Relaxed structures: Mg2NF

Films of Mg2NF with (001) faces were cut to different thicknesses. Each has the bulk's composition, and bare surfaces. The in-plane lattice was held at the bulk's, and all atoms relaxed.

Mg2NF (I41/amd), relaxed in MS-B86bl (VASP):
{"group": "I4_1/amd", "origin": 2, "cell": {"a": 4.215, "c": 10.167}, "sites": [["F", "4b", 0, 0.25, 0.375], ["Mg", "8e", 0, 0.25, 0.0871], ["N", "4a", 0, 0.25, 0.875]]}

Mg2NF (I41/amd), relaxed in WC (SIESTA):
{"group": "I4_1/amd", "origin": 2, "cell": {"a": 4.239, "c": 9.95}, "sites": [["F", "4b", 0, 0.25, 0.375], ["Mg", "8e", 0, 0.25, 0.0906], ["N", "4a", 0, 0.25, 0.875]]}

The (001) surface of Mg2NF (I41/amd), 5.0 Å film, relaxed in r2SCAN (VASP):
8
Lattice="4.1608 0 0 0 4.1608 0 0 0 16.2391" pbc="T T F"
Mg 2.08 0 6.556
F 2.08 2.08 6.631
N 0 0 6.903
Mg 0 2.08 7.174
Mg 0 0 9.065
N 0 2.08 9.336
F 2.08 0 9.608
Mg 2.08 2.08 9.683

The (001) surface of Mg2NF (I41/amd), 5.0 Å film, relaxed in PBEsol (VASP):
8
Lattice="4.1815 0 0 0 4.1815 0 0 0 16.2391" pbc="T T F"
Mg 2.091 0 6.556
F 2.091 2.091 6.569
N 0 0 6.906
Mg 0 2.091 7.168
Mg 0 0 9.071
N 0 2.091 9.333
F 2.091 0 9.67
Mg 2.091 2.091 9.683

The (001) surface of Mg2NF (I41/amd), 5.0 Å film, relaxed in MS-B86bl (VASP):
8
Lattice="4.2152 0 0 0 4.2152 0 0 0 16.2391" pbc="T T F"
F 2.108 2.108 6.448
Mg 2.108 0 6.509
N 0 0 6.897
Mg 0 2.108 7.161
Mg 0 0 9.079
N 0 2.108 9.343
Mg 2.108 2.108 9.73
F 2.108 0 9.791

The (001) surface of Mg2NF (I41/amd), 5.0 Å film, relaxed in HSE06 (VASP):
8
Lattice="4.1658 0 0 0 4.1658 0 0 0 16.2391" pbc="T T F"
Mg 2.083 0 6.538
F 2.083 2.083 6.551
N 0 0 6.904
Mg 0 2.083 7.173
Mg 0 0 9.066
N 0 2.083 9.335
F 2.083 0 9.688
Mg 2.083 2.083 9.701

The (001) surface of Mg2NF (I41/amd), 5.0 Å film, relaxed in WC (SIESTA):
8
Lattice="4.2389 0 0 0 4.2389 0 0 0 16.2391" pbc="T T F"
Mg 2.119 0 6.577
F 2.119 2.119 6.635
N 0 0 6.896
Mg 0 2.119 7.172
Mg 0 0 9.067
N 0 2.119 9.343
F 2.119 0 9.604
Mg 2.119 2.119 9.662

The (001) surface of Mg2NF (I41/amd), 7.5 Å film, relaxed in r2SCAN (VASP):
12
Lattice="4.1608 0 0 0 4.1608 0 0 0 18.7432" pbc="T T F"
Mg 2.08 0 6.58
F 2.08 2.08 6.669
N 0 0 6.881
Mg 0 2.08 7.165
Mg 0 0 8.984
F 2.08 0 9.372
N 0 2.08 9.372
Mg 2.08 2.08 9.759
Mg 0 2.08 11.578
N 2.08 2.08 11.862
F 0 0 12.074
Mg 2.08 0 12.163

The (001) surface of Mg2NF (I41/amd), 7.5 Å film, relaxed in PBEsol (VASP):
12
Lattice="4.1815 0 0 0 4.1815 0 0 0 18.7432" pbc="T T F"
Mg 2.091 0 6.589
F 2.091 2.091 6.624
N 0 0 6.884
Mg 0 2.091 7.157
Mg 0 0 8.99
F 2.091 0 9.372
N 0 2.091 9.372
Mg 2.091 2.091 9.754
Mg 0 2.091 11.586
N 2.091 2.091 11.859
F 0 0 12.12
Mg 2.091 0 12.155

The (001) surface of Mg2NF (I41/amd), 7.5 Å film, relaxed in MS-B86bl (VASP):
12
Lattice="4.2152 0 0 0 4.2152 0 0 0 18.7432" pbc="T T F"
Mg 2.108 0 6.532
F 2.108 2.108 6.515
N 0 0 6.849
Mg 0 2.108 7.124
Mg 0 0 8.967
F 2.108 0 9.372
N 0 2.108 9.372
Mg 2.108 2.108 9.776
Mg 0 2.108 11.619
N 2.108 2.108 11.894
F 0 0 12.228
Mg 2.108 0 12.212

The (001) surface of Mg2NF (I41/amd), 7.5 Å film, relaxed in HSE06 (VASP):
12
Lattice="4.1658 0 0 0 4.1658 0 0 0 18.7432" pbc="T T F"
Mg 2.083 0 6.566
F 2.083 2.083 6.605
N 0 0 6.873
Mg 0 2.083 7.155
Mg 0 0 8.974
F 2.083 0 9.372
N 0 2.083 9.372
Mg 2.083 2.083 9.769
Mg 0 2.083 11.588
N 2.083 2.083 11.87
F 0 0 12.138
Mg 2.083 0 12.177

The (001) surface of Mg2NF (I41/amd), 7.5 Å film, relaxed in WC (SIESTA):
12
Lattice="4.2389 0 0 0 4.2389 0 0 0 18.7432" pbc="T T F"
Mg 2.119 0 6.617
F 2.119 2.119 6.67
N 0 0 6.89
Mg 0 2.119 7.166
Mg 0 0 9.009
F 2.119 0 9.372
N 0 2.119 9.372
Mg 2.119 2.119 9.734
Mg 0 2.119 11.577
N 2.119 2.119 11.854
F 0 0 12.074
Mg 2.119 0 12.126

The (001) surface of Mg2NF (I41/amd), 10.0 Å film, relaxed in r2SCAN (VASP):
16
Lattice="4.1608 0 0 0 4.1608 0 0 0 21.2473" pbc="T T F"
Mg 2.08 0 6.598
F 2.08 2.08 6.707
N 0 0 6.871
Mg 0 2.08 7.151
Mg 0 0 8.972
F 2.08 0 9.295
N 0 2.08 9.365
Mg 2.08 2.08 9.747
Mg 0 2.08 11.5
N 2.08 2.08 11.882
F 0 0 11.953
Mg 2.08 0 12.275
Mg 2.08 2.08 14.096
N 2.08 0 14.376
F 0 2.08 14.54
Mg 0 0 14.649

The (001) surface of Mg2NF (I41/amd), 10.0 Å film, relaxed in PBEsol (VASP):
16
Lattice="4.1815 0 0 0 4.1815 0 0 0 21.2473" pbc="T T F"
Mg 2.091 0 6.606
F 2.091 2.091 6.664
N 0 0 6.877
Mg 0 2.091 7.148
Mg 0 0 8.982
F 2.091 0 9.306
N 0 2.091 9.365
Mg 2.091 2.091 9.743
Mg 0 2.091 11.504
F 0 0 11.942
N 2.091 2.091 11.883
Mg 2.091 0 12.265
Mg 2.091 2.091 14.099
N 2.091 0 14.37
Mg 0 0 14.641
F 0 2.091 14.583

The (001) surface of Mg2NF (I41/amd), 10.0 Å film, relaxed in MS-B86bl (VASP):
16
Lattice="4.2152 0 0 0 4.2152 0 0 0 21.2473" pbc="T T F"
Mg 2.108 0 6.524
F 2.108 2.108 6.528
N 0 0 6.824
Mg 0 2.108 7.097
Mg 0 0 8.944
F 2.108 0 9.305
N 0 2.108 9.342
Mg 2.108 2.108 9.745
Mg 0 2.108 11.502
F 0 0 11.942
N 2.108 2.108 11.905
Mg 2.108 0 12.304
Mg 2.108 2.108 14.15
N 2.108 0 14.423
Mg 0 0 14.724
F 0 2.108 14.719

The (001) surface of Mg2NF (I41/amd), 10.0 Å film, relaxed in HSE06 (VASP):
16
Lattice="4.1658 0 0 0 4.1658 0 0 0 21.2473" pbc="T T F"
Mg 2.083 0 6.577
F 2.083 2.083 6.639
N 0 0 6.86
Mg 0 2.083 7.141
Mg 0 0 8.962
F 2.083 0 9.305
N 0 2.083 9.358
Mg 2.083 2.083 9.754
Mg 0 2.083 11.494
F 0 0 11.942
N 2.083 2.083 11.89
Mg 2.083 0 12.286
Mg 2.083 2.083 14.107
N 2.083 0 14.387
F 0 2.083 14.609
Mg 0 0 14.67

The (001) surface of Mg2NF (I41/amd), 10.0 Å film, relaxed in WC (SIESTA):
16
Lattice="4.2389 0 0 0 4.2389 0 0 0 21.2473" pbc="T T F"
Mg 2.119 0 6.66
F 2.119 2.119 6.753
N 0 0 6.888
Mg 0 2.119 7.163
Mg 0 0 9.004
F 2.119 0 9.266
N 0 2.119 9.377
Mg 2.119 2.119 9.724
Mg 0 2.119 11.523
N 2.119 2.119 11.87
F 0 0 11.981
Mg 2.119 0 12.243
Mg 2.119 2.119 14.085
N 2.119 0 14.359
F 0 2.119 14.495
Mg 0 0 14.587
